Relaxed structures: GaSF

Hydrostatic pressure was applied to GaSF. The atoms and the lattice relaxed at each pressure.

GaSF (R3m), relaxed in HSE06+D3 (VASP) (doubtful: two programs disagree under rVV10):
{"group": "R3m", "cell": {"a": 3.64, "c": 15.232}, "sites": [["F", "3a", 0, 0, 0.114], ["Ga", "3a", 0, 0, 0.9986], ["S", "3a", 0, 0, 0.6051]]}

GaSF (R3m), relaxed in BEEF-vdW (VASP):
{"group": "R3m", "cell": {"a": 3.688, "c": 15.814}, "sites": [["F", "3a", 0, 0, 0.1124], ["Ga", "3a", 0, 0, 0.9991], ["S", "3a", 0, 0, 0.6063]]}

GaSF (R3m), relaxed in BLYP+D3(BJ) (SIESTA):
{"group": "R3m", "cell": {"a": 3.693, "c": 14.65}, "sites": [["F", "3a", 0, 0, 0.8785], ["Ga", "3a", 0, 0, 0.0023], ["S", "3a", 0, 0, 0.4015]]}

GaSF (R3m), at 2 GPa, relaxed in HSE06+D3 (VASP):
{"group": "R3m", "cell": {"a": 3.61, "c": 14.608}, "sites": [["F", "3a", 0, 0, 0.1181], ["Ga", "3a", 0, 0, 0.9977], ["S", "3a", 0, 0, 0.602]]}

GaSF (R3m), at 2 GPa, relaxed in rVV10 (our DFT code):
{"group": "R3m", "cell": {"a": 3.66, "c": 14.336}, "sites": [["F", "3a", 0, 0, 0.1222], ["Ga", "3a", 0, 0, 0.9969], ["S", "3a", 0, 0, 0.5986]]}

GaSF (R3m), at 2 GPa, relaxed in r2SCAN+D3(BJ) (our DFT code):
{"group": "R3m", "cell": {"a": 3.603, "c": 14.446}, "sites": [["F", "3a", 0, 0, 0.1192], ["Ga", "3a", 0, 0, 0.9976], ["S", "3a", 0, 0, 0.601]]}

GaSF (R3m), at 4 GPa, relaxed in HSE06+D3 (VASP):
{"group": "R3m", "cell": {"a": 3.585, "c": 14.234}, "sites": [["F", "3a", 0, 0, 0.8794], ["Ga", "3a", 0, 0, 0.0029], ["S", "3a", 0, 0, 0.4001]]}

GaSF (R3m), at 4 GPa, relaxed in rVV10 (our DFT code):
{"group": "R3m", "cell": {"a": 3.634, "c": 14.013}, "sites": [["F", "3a", 0, 0, 0.8756], ["Ga", "3a", 0, 0, 0.0037], ["S", "3a", 0, 0, 0.403]]}

GaSF (R3m), at 4 GPa, relaxed in r2SCAN+D3(BJ) (our DFT code):
{"group": "R3m", "cell": {"a": 3.58, "c": 14.098}, "sites": [["F", "3a", 0, 0, 0.8785], ["Ga", "3a", 0, 0, 0.003], ["S", "3a", 0, 0, 0.4008]]}

GaSF (R3m), at 6 GPa, relaxed in HSE06+D3 (VASP):
{"group": "R3m", "cell": {"a": 3.563, "c": 13.953}, "sites": [["F", "3a", 0, 0, 0.8774], ["Ga", "3a", 0, 0, 0.0033], ["S", "3a", 0, 0, 0.4016]]}

GaSF (R3m), at 6 GPa, relaxed in rVV10 (our DFT code):
{"group": "R3m", "cell": {"a": 3.612, "c": 13.765}, "sites": [["F", "3a", 0, 0, 0.8739], ["Ga", "3a", 0, 0, 0.0041], ["S", "3a", 0, 0, 0.4043]]}

GaSF (R3m), at 6 GPa, relaxed in r2SCAN+D3(BJ) (our DFT code):
{"group": "R3m", "cell": {"a": 3.559, "c": 13.839}, "sites": [["F", "3a", 0, 0, 0.8767], ["Ga", "3a", 0, 0, 0.0034], ["S", "3a", 0, 0, 0.4022]]}

GaSF (R3m), at 8 GPa, relaxed in HSE06+D3 (VASP) (doubtful: two programs disagree under rVV10):
{"group": "R3m", "cell": {"a": 3.543, "c": 13.732}, "sites": [["F", "3a", 0, 0, 0.8758], ["Ga", "3a", 0, 0, 0.0037], ["S", "3a", 0, 0, 0.4028]]}

GaSF (R3m), at 8 GPa, relaxed in rVV10 (our DFT code) (doubtful: two programs disagree under rVV10):
{"group": "R3m", "cell": {"a": 3.592, "c": 13.565}, "sites": [["F", "3a", 0, 0, 0.8725], ["Ga", "3a", 0, 0, 0.0044], ["S", "3a", 0, 0, 0.4053]]}

GaSF (R3m), at 8 GPa, relaxed in r2SCAN+D3(BJ) (our DFT code) (doubtful: two programs disagree under rVV10):
{"group": "R3m", "cell": {"a": 3.54, "c": 13.631}, "sites": [["F", "3a", 0, 0, 0.8752], ["Ga", "3a", 0, 0, 0.0037], ["S", "3a", 0, 0, 0.4033]]}

GaSF (R3m), at 8 GPa, relaxed in BEEF-vdW (VASP):
{"group": "R3m", "cell": {"a": 3.576, "c": 14.057}, "sites": [["F", "3a", 0, 0, 0.1237], ["Ga", "3a", 0, 0, 0.9966], ["S", "3a", 0, 0, 0.5974]]}

GaSF (R3m), at 8 GPa, relaxed in BLYP+D3(BJ) (SIESTA):
{"group": "R3m", "cell": {"a": 3.588, "c": 13.556}, "sites": [["F", "3a", 0, 0, 0.8711], ["Ga", "3a", 0, 0, 0.0041], ["S", "3a", 0, 0, 0.4071]]}
